Relaxed structures: ErS

In ErS, every Er atom was replaced by Sc, Y or Zr. Each began in the structure of ErS, and the atoms and the lattice relaxed within its symmetry.

ZrS (Fm-3m), unstable to distortion according to a learned potential, relaxed in PBE (VASP):
{"group": "Fm-3m", "cell": {"a": 5.228}, "sites": [["S", "4b", 0, 0, 0.5], ["Zr", "4a", 0, 0, 0]]}

YS (Fm-3m), held on the lattice of ErS, relaxed in PBE (VASP):
{"group": "Fm-3m", "cell": {"a": 5.57}, "sites": [["S", "4b", 0, 0, 0.5], ["Y", "4a", 0, 0, 0]]}
